Crystal record: PdNi3Pt2Si2 (Pm)

This crystal was derived from PdNi3Ge2Si2 (Pm; itself made from NiGe by substitution) by replacing Ge by Pt.

How was it computed?
The geometry is from PBEsol (VASP, 500 eV cutoff) under symmetry constraints. Values from the machine-learned potential PET-OMat-S follow a separate relaxation.

Computing times, on virtual CPUs of a shared server
Method | k-points | One run
PBEsol (VASP) | 7×11×6 | 2.6 min on 2 CPUs
SCAN (VASP) | 7×11×6 | 3.7 min on 12 CPUs
PET-OMat-S | n/a | under 1 s on 1 CPU
One run is the wall time to compute the 8-atom cell from scratch, at fixed geometry with those k-points, plus any analysis of its bands, orbitals and charges, which differs between methods.

An atom moved by 1.2 Å as the cell relaxed, so its bonds may not be those that it was built with. The cell's proportions changed by 25% as it relaxed. The density of states is a broadened average over interpolated bands, and can be 20% or more from the value at the Fermi level itself. The properties listed below are for a state with no moment on Ni.

Where are the atoms?
The crystal is monoclinic (Pm). Its primitive cell in POSCAR format:
PdNi3Pt2Si2
1.0
5.1487 0 -0.3912
0 3.6579 0
-0.4608 0 5.329
Si Ni Pt Pd
2 3 2 1
Direct
0.6761 0 0.2918
0.3409 0.5 0.699
0.6004 0 0.8603
0.4073 0.5 0.1487
0.8802 0.5 0.1165
0.1885 0 0.4036
0.7964 0.5 0.5893
0.1103 0 0.8908

What does the calculation predict?
Property | PBEsol | PET-OMat-S
Formation energy (eV/atom) | −0.525 | −0.467
Volume per atom (Å³) | 12.46 | 12.93
Bulk modulus (GPa) | n/a | 193
Density of states at E_F (states/eV per atom) | 0.50 | n/a

It has no band gap in PBEsol.

What is known of its stability?
At 0 K, PET-OMat-S finds no imaginary vibration in a supercell of 64 atoms.